Crystal record: Y2Ir2Ga (Immm)

Y2Ir2Ga was built from Y2Ru2Ga (Immm) by replacing Ru by Ir.

Method
Our DFT code relaxed the cell in r2SCAN, with our DFT code's soft PAW datasets, plane waves to 500 eV, Gaussian smearing of 0.1 eV. A copy was also relaxed with the hybrid HSE06 (our DFT code), PBEsol (our DFT code) and the machine-learned potential SevenNet-0.

Computing times, on virtual CPUs of a shared AMD EPYC server
Method | k-points | One run
r2SCAN (our DFT code) | 11×11×11 | 87 s on 1 CPU
r2SCAN (VASP) | 11×11×11 | not given
PBEsol (our DFT code) | 11×11×11 | 53 s on 1 CPU
r2SCAN (our DFT code, second run) | 11×11×11 | 63 s on 1 CPU
HISS (our DFT code) | 9×9×9 | 43 s on 8 CPUs
HSE06 (our DFT code) | 9×9×9 | 40 s on 8 CPUs
SevenNet-0 | n/a | under 1 s on 1 CPU
One run is the wall time to compute the 5-atom cell from scratch, at fixed geometry with those k-points, plus any analysis of its bands, orbitals and charges, which differs between methods.

HSE06 tends to make a metal's bands too wide and its moments too large, so a GGA is often nearer to measurement. The density of states is a broadened average over interpolated bands, and can be 20% or more from the value at the Fermi level itself.

Structure
data_Y2Ir2Ga
_symmetry_space_group_name_H-M 'Immm'
_symmetry_Int_Tables_number 71
_cell_length_a 4.116
_cell_length_b 5.803
_cell_length_c 8.418
_cell_angle_alpha 90
_cell_angle_beta 90
_cell_angle_gamma 90
loop_
_atom_site_label
_atom_site_fract_x
_atom_site_fract_y
_atom_site_fract_z
Ga1 0.5 0 0
Y1 0 0 0.301
Ir1 0 0.2616 0

Properties
Property | r2SCAN | HSE06 | PBEsol | SevenNet-0
Formation energy (eV/atom) | −0.955 | −1.002 | −0.846 | −0.885
Volume per atom (Å³) | 20.11 | 20.06 | 19.64 | 20.50
Bulk modulus (GPa) | n/a | n/a | 136 | 126
Density of states at E_F (states/eV per atom) | 0.51 | 0.35 | 0.57 | n/a
Shear modulus (GPa) | n/a | n/a | 44 | 28
Debye temperature from elasticity (K) | n/a | n/a | 251 | 203
Highest phonon at Γ (cm⁻¹) | 229 | 231 | 234 | 190

It has no band gap in r2SCAN, and the states at the Fermi level are mainly Y d and Ir d. It has none in HISS or HSE06 either.

Stability
At 0 K, r2SCAN finds no imaginary vibration at the zone centre.